Computed properties of ScGe2TaO6 (Pmm2)

ScGe2TaO6 was modelled from ScPb2TaO6 (Amm2; itself made from PbZrO3 by substitution) by rearranging the Sc and Ta atoms into a pattern of space group Pmm2, then replacing Pb by Ge.

Method
VASP relaxed the cell in PBEsol, with PBE PAW potentials (O, Sc_sv, Ge_d, Ta_pv), a 520 eV cutoff, Gaussian smearing of 0.02 eV. A copy was also relaxed with the machine-learned potential SevenNet-0.

Computing times, on virtual CPUs of a shared server
Method | k-points | One run
PBEsol (VASP) | 7×5×5 | 2.8 min on 1 CPU
SevenNet-0 | n/a | under 1 s on 1 CPU
One run is the wall time to compute the 10-atom cell from scratch, at fixed geometry with those k-points, plus any analysis of its bands, orbitals and charges, which differs between methods.

A machine-learned potential finds that this structure, once disturbed, distorts and gains at least 77 meV per atom.

Structure
data_ScGe2TaO6
_symmetry_space_group_name_H-M 'Pmm2'
_symmetry_Int_Tables_number 25
_cell_length_a 3.925
_cell_length_b 5.699
_cell_length_c 5.92
_cell_angle_alpha 90
_cell_angle_beta 90
_cell_angle_gamma 90
loop_
_atom_site_label
_atom_site_fract_x
_atom_site_fract_y
_atom_site_fract_z
O1 0 0.2809 0.2974
O2 0 0.24 0.8161
O3 0.5 0 0.5906
O4 0.5 0.5 0.0733
Sc1 0 0 0.4983
Ta1 0 0.5 0.0147
Ge1 0.5 0 0.9001
Ge2 0.5 0.5 0.41

Stability
At 0 K, SevenNet-0 finds it unstable, with imaginary vibration at the zone centre (down to 233i cm⁻¹).

Properties
Property | Method and value
Band gap (eV) | PBEsol gives 2.50
Formation energy (eV/atom) | PBEsol gives −2.286, SevenNet-0 gives −2.256
Volume per atom (Å³) | PBEsol gives 13.24, SevenNet-0 gives 13.69
Harmonic-mean electron mass (m_e) | PBEsol gives 0.539
Harmonic-mean hole mass (m_e) | PBEsol gives 0.77

In PBEsol the gap is indirect; the valence edge is mainly O p and Ge s.